Relaxed structures: CuAlSi2O6

In CuAlSi2O6, one Al atom in 4 was replaced by Ge, Hg or Pb. All runs used one cell of 40 atoms, in which the atoms and the lattice relaxed.

Ge substituting for Al in CuAlSi2O6 (C2/c), 1 in 4, spin-polarized, relaxed in PBEsol (VASP):
{"group": "C2", "cell": {"a": 10.865, "b": 10.87, "c": 10.641, "beta": 119.04}, "sites": [["Al", "2b", 0, 0.2421, 0.5], ["Al", "4c", 0.0038, 0.7578, 0.2514], ["Cu", "2a", 0, 0.8469, 0], ["Cu", "2b", 0, 0.8693, 0.5], ["Cu", "4c", 0.006, 0.1451, 0.2541], ["Ge", "2a", 0, 0.2642, 0], ["O", "4c", 0.0823, 0.8714, 0.6973], ["O", "4c", 0.0959, 0.1467, 0.9446], ["O", "4c", 0.106, 0.1475, 0.4537], ["O", "4c", 0.1076, 0.3215, 0.6564], ["O", "4c", 0.1104, 0.6766, 0.4065], ["O", "4c", 0.1105, 0.8434, 0.1984], ["O", "4c", 0.1205, 0.687, 0.9055], ["O", "4c", 0.1545, 0.2958, 0.1863], ["O", "4c", 0.2251, 0.4867, 0.0691], ["O", "4c", 0.2286, 0.5139, 0.3195], ["O", "4c", 0.2333, 0.5152, 0.8234], ["O", "4c", 0.2341, 0.4813, 0.5732], ["Si", "4c", 0.2374, 0.4158, 0.7126], ["Si", "4c", 0.2381, 0.5802, 0.4613], ["Si", "4c", 0.243, 0.585, 0.9626], ["Si", "4c", 0.2478, 0.9179, 0.783]]}

Hg substituting for Al in CuAlSi2O6 (C2/c), 1 in 4, spin-polarized, relaxed in PBEsol (VASP):
{"group": "C2", "cell": {"a": 10.563, "b": 10.444, "c": 10.593, "beta": 117.16}, "sites": [["Al", "2b", 0, 0.3056, 0.5], ["Al", "4c", 0.0102, 0.6941, 0.2486], ["Cu", "2a", 0, 0.7954, 0], ["Cu", "2b", 0, 0.7718, 0.5], ["Cu", "4c", 0.0042, 0.2219, 0.2446], ["Hg", "2a", 0, 0.3735, 0], ["O", "4c", 0.0969, 0.7883, 0.697], ["O", "4c", 0.0989, 0.6096, 0.9044], ["O", "4c", 0.1061, 0.2085, 0.447], ["O", "4c", 0.1123, 0.7987, 0.1972], ["O", "4c", 0.115, 0.3827, 0.6555], ["O", "4c", 0.1265, 0.6169, 0.4039], ["O", "4c", 0.1317, 0.3642, 0.2148], ["O", "4c", 0.1363, 0.2049, 0.9396], ["O", "4c", 0.1536, 0.0132, 0.6186], ["O", "4c", 0.1726, 0.9914, 0.3739], ["O", "4c", 0.1853, 0.0163, 0.1278], ["O", "4c", 0.2023, 0.9713, 0.8881], ["Si", "4c", 0.2071, 0.081, 0.5118], ["Si", "4c", 0.2078, 0.9103, 0.7495], ["Si", "4c", 0.2197, 0.9234, 0.2623], ["Si", "4c", 0.2302, 0.08, 0.0115]]}
